Relaxed structures: KCu2NbSe4

In KCu2NbSe4, one Se atom in 16 (next to 1 Cu and 1 Nb) was replaced by As, Sb or Te. All runs used one cell of 32 atoms, in which the atoms and the lattice relaxed.

KCu2NbSe4 (Pm), relaxed in r2SCAN+D3(BJ):
{"group": "Pm", "cell": {"a": 5.634, "b": 7.613, "c": 9.796, "beta": 106.71}, "sites": [["Cu", "1a", 0.3602, 0, 0.2146], ["Cu", "1b", 0.1457, 0.5, 0.7854], ["Cu", "2c", 0.7348, 0.25, 0], ["K", "1a", 0.816, 0, 0.6354], ["K", "1b", 0.1806, 0.5, 0.3645], ["Nb", "1a", 0.8635, 0, 0.2213], ["Nb", "1b", 0.6422, 0.5, 0.7787], ["Se", "1a", 0.0037, 0, 0.0055], ["Se", "1a", 0.2212, 0, 0.4271], ["Se", "1b", 0.7942, 0.5, 0.5729], ["Se", "1b", 0.9982, 0.5, 0.9945], ["Se", "2c", 0.394, 0.241, 0.7844], ["Se", "2c", 0.6096, 0.259, 0.2156]]}

As substituting for Se (next to 1 Cu and 1 Nb) in KCu2NbSe4 (Pm), 1 in 16, spin-polarized, relaxed in HSE06:
32
Lattice="-7.8788 -0.0019 -5.7265 7.8788 -0.0019 -5.7265 0 -9.6116 -2.8663" pbc="T T T"
Cu 0.007 -9.589 -12.841
Se -0.003 -7.537 -11.518
Nb 1.97 -2.057 -10.052
Cu -1.957 -7.574 -10.044
Se -0.005 -2.067 -8.673
Se 3.944 -2.067 -8.673
Se -1.96 -9.533 -8.561
Se 5.899 -9.533 -8.561
Se -1.949 -5.589 -8.597
Se 5.888 -5.589 -8.597
Se -3.954 -2.072 -8.625
K -5.909 -6.152 -8.528
K 1.97 -6.074 -8.53
Nb -1.962 -7.519 -7.179
Nb 5.902 -7.519 -7.179
Cu 1.97 -2.049 -7.182
Cu -3.947 -9.587 -7.114
Cu 0.004 -9.611 -7.074
Cu 3.936 -9.611 -7.074
Cu -5.909 -2.136 -7.136
Se -3.936 -7.535 -5.792
Se -0.002 -7.546 -5.769
Se 3.941 -7.546 -5.769
As -5.909 -4.067 -5.739
Se 1.97 -4.017 -5.726
K -1.741 -3.519 -5.687
K 5.681 -3.519 -5.687
Se -5.909 -0.052 -5.736
Se 1.97 -0.078 -5.696
Cu -1.983 -7.572 -4.318
Nb 1.97 -2.081 -4.308
Se 0.015 -2.07 -2.898

As substituting for Se (next to 1 Cu and 1 Nb) in KCu2NbSe4 (Pm), 1 in 16, spin-polarized, relaxed in PBEsol (doubtful):
32
Lattice="-7.5779 -0.0007 -5.6288 7.5779 -0.0007 -5.6288 0 -9.3209 -2.8156" pbc="T T T"
Cu 0.017 -9.296 -12.598
Se 0.073 -7.29 -11.27
Cu -1.888 -7.311 -9.868
Nb 1.894 -2.065 -9.877
Se -1.898 -9.264 -8.454
Se 5.687 -9.264 -8.454
Se -1.881 -5.329 -8.493
Se 5.67 -5.329 -8.493
Se -0.079 -1.986 -8.454
Se 3.868 -1.986 -8.454
K -5.683 -5.926 -8.411
K 1.894 -5.874 -8.42
Se -3.725 -2.015 -8.443
Nb -1.889 -7.252 -7.053
Nb 5.678 -7.252 -7.053
Cu 1.894 -2.012 -7.055
Cu -3.806 -9.296 -6.969
Cu -5.683 -2.123 -7.022
As -5.683 -4.047 -5.653
Se 1.894 -3.987 -5.674
Se -5.683 -0.056 -5.679
Se -3.862 -7.29 -5.641
Se 0.073 -7.322 -5.628
Se 3.716 -7.322 -5.628
K -1.902 -3.407 -5.618
K 5.691 -3.407 -5.618
Se 1.894 -0.054 -5.645
Cu -1.901 -7.31 -4.24
Nb 1.894 -2.062 -4.237
Cu 0 -0.003 -4.139
Cu 3.789 -0.003 -4.139
Se -0.064 -2.015 -2.815

As substituting for Se (next to 1 Cu and 1 Nb) in KCu2NbSe4 (Pm), 1 in 16, spin-polarized, relaxed in r2SCAN:
32
Lattice="-7.7506 -0.0015 -5.6748 7.7506 -0.0015 -5.6748 0 -9.5385 -2.8399" pbc="T T T"
Cu 0.009 -9.52 -12.711
Se 0.035 -7.506 -11.37
Nb 1.938 -2.06 -9.958
Cu -1.933 -7.522 -9.948
Se -1.938 -5.524 -8.554
Se 5.813 -5.524 -8.554
Se -0.041 -2.027 -8.551
Se 3.916 -2.027 -8.551
Se -1.934 -9.482 -8.5
Se 5.809 -9.482 -8.5
K -5.813 -6.107 -8.494
K 1.938 -6.047 -8.485
Se -3.853 -2.03 -8.519
Nb -1.936 -7.453 -7.108
Nb 5.812 -7.453 -7.108
Cu -5.813 -2.13 -7.067
Cu 1.938 -2.026 -7.112
Cu -3.884 -9.518 -7.036
Cu 0.004 -9.535 -7.012
Cu 3.871 -9.535 -7.012
Se -3.911 -7.504 -5.695
Se 0.037 -7.506 -5.691
Se 3.838 -7.506 -5.691
As -5.813 -4.057 -5.719
Se 1.938 -4.008 -5.71
K -1.81 -3.474 -5.666
K 5.685 -3.474 -5.666
Se 1.938 -0.053 -5.668
Se -5.813 -0.036 -5.695
Cu -1.942 -7.52 -4.273
Nb 1.938 -2.072 -4.272
Se -0.022 -2.028 -2.844

As substituting for Se (next to 1 Cu and 1 Nb) in KCu2NbSe4 (Pm), 1 in 16, spin-polarized, relaxed in r2SCAN+D3(BJ):
32
Lattice="-7.6283 0.001 -5.6327 7.6283 0.001 -5.6327 0 -9.3642 -2.8146" pbc="T T T"
Cu 0.012 -9.341 -12.6
Se 0.065 -7.331 -11.269
Cu -1.904 -7.348 -9.868
Nb 1.907 -2.053 -9.885
K -5.721 -5.995 -8.456
Se -1.912 -5.354 -8.488
Se 5.726 -5.354 -8.488
Se -0.069 -2.016 -8.478
Se 3.883 -2.016 -8.478
Se -1.906 -9.307 -8.446
Se 5.72 -9.307 -8.446
K 1.907 -5.944 -8.425
Se -3.762 -2.018 -8.447
Nb -1.908 -7.282 -7.05
Nb 5.722 -7.282 -7.05
Cu 1.907 -2.02 -7.059
Cu -3.826 -9.342 -6.967
Cu -5.721 -2.123 -7.016
Cu 0.003 -9.358 -6.946
Cu 3.811 -9.358 -6.946
As -5.721 -4.052 -5.681
Se 1.907 -3.999 -5.67
Se -5.721 -0.037 -5.67
Se -3.88 -7.332 -5.637
Se 0.065 -7.336 -5.636
Se 3.749 -7.336 -5.636
K -1.804 -3.4 -5.631
K 5.618 -3.4 -5.631
Se 1.907 -0.049 -5.641
Cu -1.91 -7.349 -4.236
Nb 1.907 -2.064 -4.239
Se -0.052 -2.019 -2.814

Sb substituting for Se (next to 1 Cu and 1 Nb) in KCu2NbSe4 (Pm), 1 in 16, spin-polarized, relaxed in HSE06:
32
Lattice="-7.882 0.0004 -5.7417 7.882 0.0004 -5.7417 0 -9.7067 -2.87" pbc="T T T"
Cu 0.003 -9.682 -12.852
Se -0.008 -7.629 -11.529
Cu -1.971 -7.648 -10.063
Nb 1.971 -2.054 -10.054
K -5.912 -6.338 -8.759
Se -0.004 -2.065 -8.684
Se 3.945 -2.065 -8.684
Se -3.956 -2.034 -8.654
Se -1.97 -9.609 -8.578
Se 5.911 -9.609 -8.578
Se -1.997 -5.664 -8.609
Se 5.938 -5.664 -8.609
K 1.971 -6.187 -8.412
Nb -1.977 -7.597 -7.193
Nb 5.918 -7.597 -7.193
Cu -5.912 -2.083 -7.164
Cu 1.971 -2.042 -7.193
Cu -3.944 -9.683 -7.111
Cu 0.003 -9.682 -7.106
Cu 3.938 -9.682 -7.106
Se -3.933 -7.63 -5.787
Se -0.002 -7.617 -5.796
Se 3.943 -7.617 -5.796
Sb -5.912 -4.27 -5.811
Se 1.971 -4.005 -5.729
K -1.685 -3.549 -5.686
K 5.626 -3.549 -5.686
Se -5.912 -0.057 -5.726
Se 1.971 -0.063 -5.721
Cu -1.97 -7.648 -4.322
Nb 1.971 -2.057 -4.317
Se 0.015 -2.034 -2.913

Sb substituting for Se (next to 1 Cu and 1 Nb) in KCu2NbSe4 (Pm), 1 in 16, spin-polarized, relaxed in PBEsol (doubtful):
32
Lattice="-7.6072 -0.0051 -5.6392 7.6072 -0.0051 -5.6392 0 -9.3885 -2.8282" pbc="T T T"
Cu 0.016 -9.358 -12.628
Se 0.068 -7.354 -11.292
Cu -1.893 -7.371 -9.89
Nb 1.902 -2.054 -9.877
K -5.705 -6.097 -8.632
Se -1.909 -9.326 -8.473
Se 5.712 -9.326 -8.473
Se -1.904 -5.388 -8.507
Se 5.708 -5.388 -8.507
Se -3.747 -2.005 -8.457
Se -0.072 -1.979 -8.471
Se 3.875 -1.979 -8.471
K 1.902 -5.991 -8.288
Nb -1.903 -7.315 -7.07
Nb 5.706 -7.315 -7.07
Cu 1.902 -2 -7.064
Cu -3.82 -9.353 -6.989
Cu -0.002 -9.384 -6.983
Cu 3.806 -9.384 -6.983
Cu -5.705 -2.089 -7.038
Se -3.871 -7.349 -5.653
Sb -5.705 -4.255 -5.713
Se 1.902 -3.973 -5.681
Se -5.705 -0.056 -5.679
Se 1.902 -0.041 -5.652
Se 0.062 -7.385 -5.647
Se 3.741 -7.385 -5.647
K -1.775 -3.421 -5.622
K 5.579 -3.421 -5.622
Cu -1.91 -7.366 -4.25
Nb 1.902 -2.046 -4.239
Se -0.057 -2 -2.818

Sb substituting for Se (next to 1 Cu and 1 Nb) in KCu2NbSe4 (Pm), 1 in 16, spin-polarized, relaxed in r2SCAN:
32
Lattice="-7.7554 -0.0058 -5.6877 7.7554 -0.0058 -5.6877 0 -9.6478 -2.8535" pbc="T T T"
Cu 0.005 -9.634 -12.734
Se 0.03 -7.621 -11.392
Cu -1.942 -7.617 -9.974
Nb 1.939 -2.061 -9.958
K -5.817 -6.298 -8.716
Se -1.969 -5.618 -8.576
Se 5.847 -5.618 -8.576
Se -0.041 -2.033 -8.561
Se 3.919 -2.033 -8.561
Se -1.942 -9.579 -8.524
Se 5.82 -9.579 -8.524
Se -3.854 -2.009 -8.54
K 1.939 -6.18 -8.364
Nb -1.948 -7.551 -7.132
Nb 5.826 -7.551 -7.132
Cu -5.817 -2.077 -7.088
Cu 1.939 -2.03 -7.12
Cu -3.882 -9.629 -7.046
Cu 0.003 -9.631 -7.049
Cu 3.875 -9.631 -7.049
Sb -5.817 -4.264 -5.79
Se -3.908 -7.615 -5.704
Se 0.035 -7.602 -5.722
Se 3.843 -7.602 -5.722
Se 1.939 -4.008 -5.71
K -1.736 -3.503 -5.671
K 5.614 -3.503 -5.671
Se 1.939 -0.05 -5.687
Se -5.817 -0.041 -5.688
Cu -1.935 -7.612 -4.287
Nb 1.939 -2.061 -4.275
Se -0.023 -2.003 -2.853

Sb substituting for Se (next to 1 Cu and 1 Nb) in KCu2NbSe4 (Pm), 1 in 16, spin-polarized, relaxed in r2SCAN+D3(BJ):
32
Lattice="-7.636 -0.0038 -5.6454 7.636 -0.0038 -5.6454 0 -9.4641 -2.829" pbc="T T T"
Cu 0.006 -9.452 -12.618
Se 0.056 -7.446 -11.281
Cu -1.924 -7.435 -9.894
Nb 1.909 -2.057 -9.885
K -5.727 -6.177 -8.665
Se -1.919 -9.397 -8.472
Se 5.737 -9.397 -8.472
Se -1.962 -5.438 -8.508
Se 5.78 -5.438 -8.508
Se -3.766 -1.994 -8.468
Se -0.07 -2.033 -8.49
Se 3.888 -2.033 -8.49
K 1.909 -6.063 -8.321
Nb -1.924 -7.373 -7.073
Nb 5.742 -7.373 -7.073
Cu 1.909 -2.03 -7.067
Cu -3.824 -9.448 -6.973
Cu 0.001 -9.445 -6.99
Cu 3.817 -9.445 -6.99
Cu -5.727 -2.06 -7.037
Sb -5.727 -4.251 -5.761
Se 0.063 -7.422 -5.676
Se 3.755 -7.422 -5.676
Se 1.909 -3.999 -5.666
Se -5.727 -0.036 -5.654
Se 1.909 -0.048 -5.664
Se -3.874 -7.443 -5.635
K -1.737 -3.425 -5.641
K 5.555 -3.425 -5.641
Cu -1.894 -7.431 -4.248
Nb 1.909 -2.052 -4.242
Se -0.052 -1.99 -2.822

Te substituting for Se (next to 1 Cu and 1 Nb) in KCu2NbSe4 (Pm), 1 in 16, relaxed in HSE06:
32
Lattice="-7.8226 0.001 -5.7502 7.8226 0.001 -5.7502 0 -9.7642 -2.8733" pbc="T T T"
Se 0.005 -7.698 -11.544
Cu -1.967 -7.699 -10.085
Nb 1.956 -2.088 -10.057
Cu -0.007 0 -9.974
K -5.867 -6.323 -8.762
Se -0.011 -2.063 -8.666
Se 3.922 -2.063 -8.666
Se -3.901 -2.03 -8.688
Se -1.962 -9.663 -8.599
Se 5.873 -9.663 -8.599
Se -2 -5.719 -8.625
Se 5.911 -5.719 -8.625
K 1.956 -6.219 -8.439
Nb -1.968 -7.653 -7.21
Nb 5.88 -7.653 -7.21
Cu -5.867 -2.021 -7.216
Cu 1.956 -2.039 -7.201
Cu 0.001 -9.738 -7.126
Cu 3.91 -9.738 -7.126
Se -3.916 -7.699 -5.794
Se 0.01 -7.67 -5.82
Se 3.901 -7.67 -5.82
Te -5.867 -4.224 -5.808
Se 1.956 -4.015 -5.743
K -1.921 -3.583 -5.662
K 5.832 -3.583 -5.662
Se -5.867 -0.093 -5.706
Se 1.956 -0.068 -5.736
Cu -1.945 -7.7 -4.334
Nb 1.956 -2.071 -4.335
Cu -3.904 -0.001 -4.224
Se -0.01 -2.031 -2.938

Te substituting for Se (next to 1 Cu and 1 Nb) in KCu2NbSe4 (Pm), 1 in 16, relaxed in PBEsol:
32
Lattice="-7.5954 -0.0056 -5.6351 7.5954 -0.0056 -5.6351 0 -9.4846 -2.8271" pbc="T T T"
Se 0.066 -7.487 -11.278
Cu -1.904 -7.466 -9.887
Nb 1.899 -2.066 -9.852
Cu -0.006 -0.009 -9.777
K -5.697 -6.138 -8.614
Se -1.904 -9.428 -8.475
Se 5.702 -9.428 -8.475
Se -1.931 -5.48 -8.504
Se 5.729 -5.48 -8.504
Se -3.728 -1.986 -8.462
Se -0.071 -2.012 -8.445
Se 3.869 -2.012 -8.445
K 1.899 -6.057 -8.304
Nb -1.909 -7.413 -7.071
Nb 5.707 -7.413 -7.071
Cu -5.697 -1.983 -7.066
Cu 1.899 -2.007 -7.052
Cu 0 -9.471 -6.993
Cu 3.798 -9.471 -6.993
Se 0.067 -7.465 -5.662
Se 3.731 -7.465 -5.662
Te -5.697 -4.188 -5.732
Se 1.899 -3.988 -5.67
Se 1.899 -0.04 -5.655
Se -3.864 -7.481 -5.643
K -1.852 -3.476 -5.6
K 5.65 -3.476 -5.6
Se -5.697 -0.056 -5.629
Cu -1.893 -7.46 -4.252
Nb 1.899 -2.049 -4.24
Cu -3.792 -0.004 -4.142
Se -0.069 -1.981 -2.827

Te substituting for Se (next to 1 Cu and 1 Nb) in KCu2NbSe4 (Pm), 1 in 16, relaxed in r2SCAN:
32
Lattice="-7.7238 -0.0041 -5.6931 7.7238 -0.0041 -5.6931 0 -9.6788 -2.8534" pbc="T T T"
Se 0.036 -7.663 -11.399
Cu -1.943 -7.645 -9.986
Nb 1.931 -2.087 -9.952
Cu -0.007 -0.01 -9.871
K -5.793 -6.281 -8.709
Se -1.975 -5.648 -8.583
Se 5.837 -5.648 -8.583
Se -3.82 -1.998 -8.565
Se -1.939 -9.61 -8.537
Se 5.8 -9.61 -8.537
Se -0.043 -2.035 -8.543
Se 3.905 -2.035 -8.543
K 1.931 -6.197 -8.394
Cu 0.001 -9.659 -7.064
Cu 3.861 -9.659 -7.064
Nb -1.945 -7.583 -7.142
Nb 5.807 -7.583 -7.142
Cu -5.793 -1.995 -7.136
Cu 1.931 -2.022 -7.123
Te -5.793 -4.214 -5.788
Se -3.898 -7.659 -5.706
Se 0.041 -7.629 -5.737
Se 3.821 -7.629 -5.737
Se 1.931 -4.013 -5.718
K -1.879 -3.529 -5.657
K 5.741 -3.529 -5.657
Se -5.793 -0.066 -5.662
Se 1.931 -0.049 -5.695
Cu -1.919 -7.641 -4.293
Nb 1.931 -2.067 -4.284
Cu -3.855 -0.006 -4.178
Se -0.042 -1.994 -2.871

Te substituting for Se (next to 1 Cu and 1 Nb) in KCu2NbSe4 (Pm), 1 in 16, relaxed in r2SCAN+D3(BJ):
32
Lattice="-7.6074 -0.0065 -5.649 7.6074 -0.0065 -5.649 0 -9.5026 -2.8353" pbc="T T T"
Se 0.062 -7.505 -11.299
Cu -1.919 -7.474 -9.91
Nb 1.902 -2.085 -9.875
Cu -0.01 -0.019 -9.78
K -5.706 -6.17 -8.646
Se -1.911 -9.439 -8.49
Se 5.715 -9.439 -8.49
Se -1.955 -5.478 -8.522
Se 5.759 -5.478 -8.522
Se -3.734 -1.994 -8.488
Se -0.072 -2.042 -8.469
Se 3.876 -2.042 -8.469
K 1.902 -6.088 -8.352
Nb -1.918 -7.415 -7.089
Nb 5.722 -7.415 -7.089
Cu -5.706 -1.981 -7.08
Cu 1.902 -2.027 -7.067
Cu 0.001 -9.484 -7.006
Cu 3.803 -9.484 -7.006
Te -5.706 -4.199 -5.753
Se -3.866 -7.499 -5.65
Se 0.069 -7.459 -5.692
Se 3.735 -7.459 -5.692
Se 1.902 -4.011 -5.672
Se 1.902 -0.051 -5.668
K -1.849 -3.458 -5.637
K 5.653 -3.458 -5.637
Se -5.706 -0.06 -5.627
Cu -1.885 -7.468 -4.261
Nb 1.902 -2.064 -4.249
Cu -3.794 -0.013 -4.131
Se -0.07 -1.988 -2.839
